Monoclinic CsKNH5 from first principles

CsKNH5 was derived from Cs2NH5 (P1) by replacing 50% of the Cs by K in an ordered pattern.

How was it computed?
PBEsol: plane-wave DFT (VASP), gave the structure
HSE06: hybrid DFT (Quantum ESPRESSO), at the PBEsol geometry
PET-MAD-S 1.6: machine-learned potential, relaxed for itself

Computing times, on virtual CPUs of a shared Intel Xeon server
Method | k-points | One run
PBEsol (VASP) | 6×6×4 | not given
r2SCAN (VASP) | 6×6×4 | not given
HSE06 (Quantum ESPRESSO) | 3×3×2 | 8.9 min on 2 CPUs
B3PW91 (VASP) | 4×4×3 | not given
HSE06+BSE (VASP) | 8×8×5 | not given
PET-MAD-S 1.6 | n/a | under 1 s on 1 CPU
One run is the wall time to compute the 8-atom cell from scratch, at fixed geometry with those k-points, plus any analysis of its bands, orbitals and charges, which differs between methods. Semilocal runs correct the energies, forces and stresses of B3PW91 (VASP) for a coarse k-mesh, and a single run's time leaves them out. The time of a method with +BSE in its name includes its semilocal bands and screening, but not the run whose gap it borrows.

The HSE06 k-mesh misses a band edge, which was reached by a step of 0.16 eV along the PBEsol bands.

Where are the atoms?
data_CsKNH5
_symmetry_space_group_name_H-M 'Cm'
_symmetry_Int_Tables_number 8
_cell_length_a 9.576
_cell_length_b 4.117
_cell_length_c 7.312
_cell_angle_alpha 90
_cell_angle_beta 106.46
_cell_angle_gamma 90
loop_
_atom_site_label
_atom_site_fract_x
_atom_site_fract_y
_atom_site_fract_z
H1 0.743 0 0.0319
H2 0.2759 0.2021 0.2246
H3 0.4063 0 0.7061
H4 0.3338 0 0.4386
N1 0.2596 0 0.303
K1 0.015 0 0.9781
Cs1 0.6706 0 0.5853

What does the calculation predict?
Property | Method and value
Band gap (eV) | PBEsol gives 3.28, HSE06 gives 4.38
Formation energy (eV/atom) | PBEsol gives −0.290, PET-MAD-S 1.6 gives −0.244
Volume per atom (Å³) | PBEsol gives 17.28, PET-MAD-S 1.6 gives 17.94
Mean static permittivity | PBEsol gives 7.0

In PBEsol the gap is indirect; the valence edge is mainly H s. LDA in the program GPAW disagrees on the volume per atom, giving 15.87 Å³. Excitons were added by the Bethe-Salpeter equation (HSE06+BSE, in VASP), on PBEsol bands moved rigidly to the gap of HSE06. In tests, such excitons' binding energies lay up to 35% above those of published calculations. The ions are held still. In a polar crystal their screening weakens the real binding, at times severalfold if it is well under 1 eV. The equation's k-mesh and limited bands can put its refractive index 5% off, or 10% near the absorption edge. HSE06's gap is often 1 to 3 eV too narrow in a wide-gap crystal, and about 1 eV in a thin film, which puts the excitons too low by as much, and an index up to 15% too high. In HSE06+BSE, the lowest direct exciton's binding energy is 1.18 eV, the lowest bright exciton's energy is 3.44 eV and the mean refractive index at 589 nm is 1.95. The binding energy counts from the smallest direct gap, and that exciton is dark or weak.

What is known of its stability?
At 0 K, PBEsol finds no imaginary vibration at the zone centre, though r2SCAN in the program VASP finds almost no stiffness against one strain.